Cubic TaNb3Co4Ge4 from first principles

This crystal was modelled from NbCoGe (F-43m) by replacing 25% of the Nb by Ta in an ordered pattern.

How was it computed?
Our DFT code relaxed the cell in r2SCAN, with our DFT code's soft PAW datasets, plane waves to 500 eV, Gaussian smearing of 0.02 eV. That geometry also served for the hybrid HSE06 (our DFT code). A copy was also relaxed with PBEsol (VASP) and the machine-learned potential SevenNet-0.

Computing times, on virtual CPUs of a shared AMD EPYC server
Method | k-points | One run
r2SCAN (our DFT code) | 4×4×4 | 35 s on 1 CPU
PBEsol (VASP) | 4×4×4 | not given
OFR2 (VASP) | 4×4×4 | not given
HSE06 (our DFT code) | 3×3×3 | 96 s on 1 CPU
SevenNet-0 | n/a | under 1 s on 1 CPU
PBEsol+DMFT (w2dynamics) | 8×8×8 | not given
One run is the wall time to compute the 12-atom cell from scratch, at fixed geometry with those k-points, plus any analysis of its bands, orbitals and charges, which differs between methods. DMFT's k-points and times are for primitive cells, which can have fewer atoms, and one run covers its bands and all the iterations of its loop.

The properties listed below are for a state with no moment on Co. A static permittivity above about 25 can be sensitive to the pseudopotential for Ta. Programs then differ by 10 to 40%, and two that agree can share an error.

What does the calculation predict?
Property | r2SCAN | HSE06 | PBEsol | SevenNet-0
Band gap (eV) | 1.33 | 1.69 | 1.11 | n/a
Formation energy (eV/atom) | −0.512 | n/a | −0.575 | −0.380
Volume per atom (Å³) | 15.18 | n/a | 14.96 | 15.97
Mean static permittivity | 30.7 | n/a | 32.3 | n/a
Bulk modulus (GPa) | n/a | n/a | 201 | 152
Harmonic-mean electron mass (m_e) | 0.725 | n/a | 0.240 | n/a
Long-wavelength refractive index | 4.46 | n/a | 4.68 | n/a
Shear modulus (GPa) | n/a | n/a | 107 | 29
Debye temperature from elasticity (K) | n/a | n/a | 461 | 248

In r2SCAN the gap is indirect; the conduction edge is mainly Nb d. Dynamical mean-field theory (PBEsol+DMFT in w2dynamics; U = 7.3 eV and J = 0.88 eV on Co d; U = 3 eV and J = 0.48 eV on Nb d) describes the paramagnet at 600 K. Such results depend on U and J, and a gap is typically 0.6 eV off. The paramagnet is an insulator, whose states are 71% Co and Nb d just below the gap and 80% just above. It has a gap of about 1.0 eV and no large unscreened d moment.

What is known of its stability?
At 0 K, r2SCAN finds no imaginary vibration at the zone centre.

Where are the atoms?
The crystal is cubic, P-43m (No. 215), with a = 5.669 Å. Its sites are Co 4e (0.250, 0.250, 0.750); Ge 1b (1/2, 1/2, 1/2), 3d (0, 0, 1/2); Ta 1a (0, 0, 0); Nb 3c (0, 1/2, 1/2).